Relaxed structures: BaSn5

In BaSn5, every Sn atom was replaced by Ga or Ag. Each began in the structure of BaSn5, and the atoms and the lattice relaxed within its symmetry.

BaSn5 (P6/mmm), relaxed in PBEsol (GPAW):
{"group": "P6/mmm", "cell": {"a": 5.332, "c": 7.057}, "sites": [["Ba", "1b", 0, 0, 0.5], ["Sn", "1a", 0, 0, 0], ["Sn", "4h", "1/3", "2/3", 0.2114]]}

BaSn5 (P6/mmm), relaxed in PBE (VASP):
{"group": "P6/mmm", "cell": {"a": 5.441, "c": 7.214}, "sites": [["Ba", "1b", 0, 0, 0.5], ["Sn", "1a", 0, 0, 0], ["Sn", "4h", "1/3", "2/3", 0.2097]]}

BaGa5 (P6/mmm), relaxed in PBE (VASP):
{"group": "P6/mmm", "cell": {"a": 4.672, "c": 7.361}, "sites": [["Ba", "1b", 0, 0, 0.5], ["Ga", "1a", 0, 0, 0], ["Ga", "4h", "1/3", "2/3", 0.1877]]}

BaGa5 (P6/mmm), relaxed in r2SCAN (GPAW):
{"group": "P6/mmm", "cell": {"a": 4.589, "c": 7.41}, "sites": [["Ba", "1b", 0, 0, 0.5], ["Ga", "1a", 0, 0, 0], ["Ga", "4h", "1/3", "2/3", 0.1837]]}

BaAg5 (P6/mmm), relaxed in PBEsol (GPAW):
{"group": "P6/mmm", "cell": {"a": 4.643, "c": 7.391}, "sites": [["Ag", "1a", 0, 0, 0], ["Ag", "4h", "1/3", "2/3", 0.185], ["Ba", "1b", 0, 0, 0.5]]}

BaAg5 (P6/mmm), relaxed in PBE (VASP):
{"group": "P6/mmm", "cell": {"a": 4.753, "c": 7.542}, "sites": [["Ag", "1a", 0, 0, 0], ["Ag", "4h", "1/3", "2/3", 0.1866], ["Ba", "1b", 0, 0, 0.5]]}

BaAg5 (P6/mmm), held on the lattice of BaSn5, relaxed in PBEsol (GPAW):
{"group": "P6/mmm", "cell": {"a": 5.332, "c": 7.058}, "sites": [["Ag", "1a", 0, 0, 0], ["Ag", "4h", "1/3", "2/3", 0.1906], ["Ba", "1b", 0, 0, 0.5]]}

BaAg5 (P6/mmm), held on the lattice of BaSn5, relaxed in PBE (VASP):
{"group": "P6/mmm", "cell": {"a": 5.441, "c": 7.213}, "sites": [["Ag", "1a", 0, 0, 0], ["Ag", "4h", "1/3", "2/3", 0.1925], ["Ba", "1b", 0, 0, 0.5]]}
